Relaxed structures: SnGe5Si2

In SnGe5Si2, one Sn atom in 4 was replaced by Ga, Sb or Bi. All runs used one cell of 32 atoms, in which the atoms and the lattice relaxed.

SnGe5Si2 (P3m1), relaxed in PBE (GPAW):
{"group": "P3m1", "cell": {"a": 4.099, "c": 13.437}, "sites": [["Ge", "1a", 0, 0, 0.8395], ["Ge", "1b", "1/3", "2/3", 0.4144], ["Ge", "1b", "1/3", "2/3", 0.6001], ["Ge", "1b", "1/3", "2/3", 0.9013], ["Ge", "1c", "2/3", "1/3", 0.3533], ["Si", "1a", 0, 0, 0.6569], ["Si", "1b", "1/3", "2/3", 0.0812], ["Sn", "1c", "2/3", "1/3", 0.1533]]}

Ga substituting for Sn in SnGe5Si2 (P3m1), 1 in 4, relaxed in PBE (GPAW):
{"group": "P3m1", "cell": {"a": 8.132, "c": 13.434}, "sites": [["Ga", "1a", 0, 0, 0.1555], ["Ge", "1a", 0, 0, 0.3428], ["Ge", "1b", "1/3", "2/3", 0.4133], ["Ge", "1b", "1/3", "2/3", 0.599], ["Ge", "1b", "1/3", "2/3", 0.9024], ["Ge", "1c", "2/3", "1/3", 0.8405], ["Ge", "3d", 0.1663, 0.3326, 0.8392], ["Ge", "3d", 0.3287, 0.1644, 0.4132], ["Ge", "3d", 0.3328, 0.1664, 0.9045], ["Ge", "3d", 0.3331, 0.1666, 0.5989], ["Ge", "3d", 0.5007, 0.0014, 0.3527], ["Si", "1b", "1/3", "2/3", 0.0816], ["Si", "1c", "2/3", "1/3", 0.6574], ["Si", "3d", 0.1666, 0.3332, 0.657], ["Si", "3d", 0.3165, 0.1582, 0.0836], ["Sn", "3d", 0.5022, 0.0044, 0.1534]]}

Sb substituting for Sn in SnGe5Si2 (P3m1), 1 in 4, relaxed in PBE (GPAW):
{"group": "P3m1", "cell": {"a": 8.209, "c": 13.461}, "sites": [["Ge", "1a", 0, 0, 0.359], ["Ge", "1b", "1/3", "2/3", 0.4162], ["Ge", "1b", "1/3", "2/3", 0.6015], ["Ge", "1b", "1/3", "2/3", 0.8992], ["Ge", "1c", "2/3", "1/3", 0.8406], ["Ge", "3d", 0.0016, 0.5008, 0.3544], ["Ge", "3d", 0.1669, 0.3338, 0.8386], ["Ge", "3d", 0.3315, 0.1658, 0.8994], ["Ge", "3d", 0.333, 0.1665, 0.6008], ["Ge", "3d", 0.3365, 0.1682, 0.4148], ["Sb", "1a", 0, 0, 0.1529], ["Si", "1b", "1/3", "2/3", 0.0785], ["Si", "1c", "2/3", "1/3", 0.657], ["Si", "3d", 0.1665, 0.333, 0.6563], ["Si", "3d", 0.338, 0.169, 0.0794], ["Sn", "3d", 0.004, 0.502, 0.1548]]}

Bi substituting for Sn in SnGe5Si2 (P3m1), 1 in 4, relaxed in PBE (GPAW):
{"group": "P3m1", "cell": {"a": 8.226, "c": 13.514}, "sites": [["Bi", "1a", 0, 0, 0.1551], ["Ge", "1a", 0, 0, 0.3655], ["Ge", "1b", "1/3", "2/3", 0.4158], ["Ge", "1b", "1/3", "2/3", 0.6008], ["Ge", "1b", "1/3", "2/3", 0.8998], ["Ge", "1c", "2/3", "1/3", 0.839], ["Ge", "3d", 0.0014, 0.5007, 0.354], ["Ge", "3d", 0.1671, 0.3341, 0.8385], ["Ge", "3d", 0.333, 0.1665, 0.8984], ["Ge", "3d", 0.3338, 0.1669, 0.6013], ["Ge", "3d", 0.3376, 0.1688, 0.4162], ["Si", "1b", "1/3", "2/3", 0.079], ["Si", "1c", "2/3", "1/3", 0.6569], ["Si", "3d", 0.1666, 0.3333, 0.6563], ["Si", "3d", 0.3442, 0.1721, 0.0772], ["Sn", "3d", 0.003, 0.5015, 0.1541]]}
